Relaxed structures: Na2ScSbTe4

One point defect at a time was put into Na2ScSbTe4: Na vacancy (site 1 of 2); Te-on-Sb antisite. The perfect cell has 32 atoms. Its lattice was held, and the atoms relaxed.

A neutral Na vacancy (site 1 of 2) in Na2ScSbTe4 (P2/m), 32-atom cell, relaxed in r2SCAN:
{"group": "C2/m", "cell": {"a": 15.088, "b": 17.284, "c": 9.031, "beta": 124.1}, "sites": [["Na", "2b", 0, 0.5, 0], ["Na", "4g", 0, 0.2496, 0], ["Na", "8j", 0.2484, 0.1237, 0.0022], ["Sb", "2c", 0, 0, 0.5], ["Sb", "2d", 0, 0.5, 0.5], ["Sb", "4h", 0, 0.2436, 0.5], ["Sc", "8j", 0.2485, 0.3754, 0.4977], ["Te", "4i", 0.2433, 0, 0.7218], ["Te", "4i", 0.2438, 0.5, 0.7179], ["Te", "8j", 0.0132, 0.3753, 0.273], ["Te", "8j", 0.0147, 0.1243, 0.2739], ["Te", "8j", 0.2433, 0.2495, 0.7203]]}

A neutral Na vacancy (site 1 of 2) in Na2ScSbTe4 (P2/m), 32-atom cell, relaxed in PBEsol:
{"group": "C2/m", "cell": {"a": 14.926, "b": 17.062, "c": 8.967, "beta": 124.07}, "sites": [["Na", "2b", 0, 0.5, 0], ["Na", "4g", 0, 0.2496, 0], ["Na", "8j", 0.2481, 0.1238, 0.0019], ["Sb", "2c", 0, 0, 0.5], ["Sb", "2d", 0, 0.5, 0.5], ["Sb", "4h", 0, 0.2435, 0.5], ["Sc", "8j", 0.2485, 0.3754, 0.4977], ["Te", "4i", 0.2434, 0, 0.721], ["Te", "4i", 0.2443, 0.5, 0.7172], ["Te", "8j", 0.0134, 0.3746, 0.2742], ["Te", "8j", 0.0155, 0.1234, 0.2733], ["Te", "8j", 0.2432, 0.2496, 0.7192]]}

A neutral Te-on-Sb antisite in Na2ScSbTe4 (P2/m), 32-atom cell, relaxed in r2SCAN:
{"group": "C2/m", "cell": {"a": 15.088, "b": 17.284, "c": 9.031, "beta": 124.1}, "sites": [["Na", "2a", 0, 0, 0], ["Na", "2b", 0, 0.5, 0], ["Na", "4g", 0, 0.2538, 0], ["Na", "8j", 0.2497, 0.1249, 0.0001], ["Sb", "2d", 0, 0.5, 0.5], ["Sb", "4h", 0, 0.2498, 0.5], ["Sc", "8j", 0.2497, 0.1266, 0.4956], ["Te", "2c", 0, 0, 0.5], ["Te", "4i", 0.2405, 0, 0.7146], ["Te", "4i", 0.2446, 0.5, 0.7233], ["Te", "8j", 0.0136, 0.128, 0.2702], ["Te", "8j", 0.0137, 0.3756, 0.2737], ["Te", "8j", 0.2449, 0.2497, 0.7228]]}

A neutral Te-on-Sb antisite in Na2ScSbTe4 (P2/m), 32-atom cell, relaxed in PBEsol:
{"group": "C2/m", "cell": {"a": 14.926, "b": 17.062, "c": 8.967, "beta": 124.07}, "sites": [["Na", "2a", 0, 0, 0], ["Na", "2b", 0, 0.5, 0], ["Na", "4g", 0, 0.2528, 0], ["Na", "8j", 0.2499, 0.1247, 0], ["Sb", "2d", 0, 0.5, 0.5], ["Sb", "4h", 0, 0.2501, 0.5], ["Sc", "8j", 0.2499, 0.1266, 0.4957], ["Te", "2c", 0, 0, 0.5], ["Te", "4i", 0.2409, 0, 0.7136], ["Te", "4i", 0.2445, 0.5, 0.7224], ["Te", "8j", 0.0139, 0.1271, 0.2723], ["Te", "8j", 0.0141, 0.3754, 0.2741], ["Te", "8j", 0.245, 0.2497, 0.7222]]}
